Relaxed structures: KLaSn2O6

In KLaSn2O6, a fraction x of the K atoms was replaced by Na. Every composition used one cell of 20 atoms with 2 of these sites, and the atoms and the lattice relaxed.

KNaLa2Sn4O12 (I4/mmm), unstable to distortion according to a learned potential, relaxed in PBEsol (VASP):
{"group": "I4/mmm", "cell": {"a": 5.706, "c": 16.347}, "sites": [["K", "2b", 0, 0, 0.5], ["La", "4e", 0, 0, 0.2495], ["Na", "2a", 0, 0, 0], ["O", "4c", 0, 0.5, 0], ["O", "4d", 0, 0.5, 0.25], ["O", "16m", 0.2493, 0.2493, 0.1416], ["Sn", "8g", 0, 0.5, 0.1228]]}
